Relaxed structures: Al2BP3

In Al2BP3, every P atom was replaced by As or Sb. Each began in the structure of Al2BP3, and the atoms and the lattice relaxed within its symmetry.

Al2BP3 (P3m1), relaxed in LDA (GPAW):
{"group": "P3m1", "cell": {"a": 3.614, "c": 9.086}, "sites": [["Al", "1a", 0, 0, 0.9856], ["Al", "1c", "2/3", "1/3", 0.3438], ["B", "1b", "1/3", "2/3", 0.661], ["P", "1a", 0, 0, 0.7265], ["P", "1b", "1/3", "2/3", 0.4459], ["P", "1c", "2/3", "1/3", 0.0873]]}

Al2BP3 (P3m1), relaxed in BLYP (SIESTA):
{"group": "P3m1", "cell": {"a": 3.754, "c": 9.295}, "sites": [["Al", "1a", 0, 0, 0.9889], ["Al", "1c", "2/3", "1/3", 0.3449], ["B", "1b", "1/3", "2/3", 0.659], ["P", "1a", 0, 0, 0.7287], ["P", "1b", "1/3", "2/3", 0.4422], ["P", "1c", "2/3", "1/3", 0.0863]]}

Al2BAs3 (P3m1), relaxed in BLYP (SIESTA):
{"group": "P3m1", "cell": {"a": 3.937, "c": 9.704}, "sites": [["Al", "1a", 0, 0, 0.9907], ["Al", "1c", "2/3", "1/3", 0.3444], ["As", "1a", 0, 0, 0.7303], ["As", "1b", "1/3", "2/3", 0.4395], ["As", "1c", "2/3", "1/3", 0.086], ["B", "1b", "1/3", "2/3", 0.6591]]}

Al2BSb3 (P3m1), relaxed in PBEsol (VASP):
{"group": "P3m1", "cell": {"a": 4.131, "c": 10.349}, "sites": [["Al", "1a", 0, 0, 0.9868], ["Al", "1c", "2/3", "1/3", 0.3426], ["B", "1b", "1/3", "2/3", 0.6632], ["Sb", "1a", 0, 0, 0.7285], ["Sb", "1b", "1/3", "2/3", 0.4423], ["Sb", "1c", "2/3", "1/3", 0.0867]]}

Al2BSb3 (P3m1), relaxed in LDA (GPAW):
{"group": "P3m1", "cell": {"a": 4.083, "c": 10.231}, "sites": [["Al", "1a", 0, 0, 0.9869], ["Al", "1c", "2/3", "1/3", 0.3426], ["B", "1b", "1/3", "2/3", 0.6628], ["Sb", "1a", 0, 0, 0.7285], ["Sb", "1b", "1/3", "2/3", 0.4424], ["Sb", "1c", "2/3", "1/3", 0.0868]]}

Al2BSb3 (P3m1), relaxed in BLYP (SIESTA):
{"group": "P3m1", "cell": {"a": 4.295, "c": 10.596}, "sites": [["Al", "1a", 0, 0, 0.9903], ["Al", "1c", "2/3", "1/3", 0.3436], ["B", "1b", "1/3", "2/3", 0.6612], ["Sb", "1a", 0, 0, 0.7305], ["Sb", "1b", "1/3", "2/3", 0.439], ["Sb", "1c", "2/3", "1/3", 0.0854]]}

Al2BAs3 (P3m1), held on the lattice of Al2BP3, relaxed in PBEsol (VASP):
{"group": "P3m1", "cell": {"a": 3.637, "c": 9.141}, "sites": [["Al", "1a", 0, 0, 0.9846], ["Al", "1c", "2/3", "1/3", 0.3414], ["As", "1a", 0, 0, 0.7273], ["As", "1b", "1/3", "2/3", 0.4446], ["As", "1c", "2/3", "1/3", 0.0875], ["B", "1b", "1/3", "2/3", 0.6647]]}

Al2BAs3 (P3m1), held on the lattice of Al2BP3, relaxed in LDA (GPAW):
{"group": "P3m1", "cell": {"a": 3.614, "c": 9.086}, "sites": [["Al", "1a", 0, 0, 0.9846], ["Al", "1c", "2/3", "1/3", 0.3414], ["As", "1a", 0, 0, 0.7273], ["As", "1b", "1/3", "2/3", 0.4446], ["As", "1c", "2/3", "1/3", 0.0875], ["B", "1b", "1/3", "2/3", 0.6646]]}

Al2BAs3 (P3m1), held on the lattice of Al2BP3, relaxed in BLYP (SIESTA):
{"group": "P3m1", "cell": {"a": 3.754, "c": 9.295}, "sites": [["Al", "1a", 0, 0, 0.9882], ["Al", "1c", "2/3", "1/3", 0.3425], ["As", "1a", 0, 0, 0.7294], ["As", "1b", "1/3", "2/3", 0.441], ["As", "1c", "2/3", "1/3", 0.0863], ["B", "1b", "1/3", "2/3", 0.6626]]}
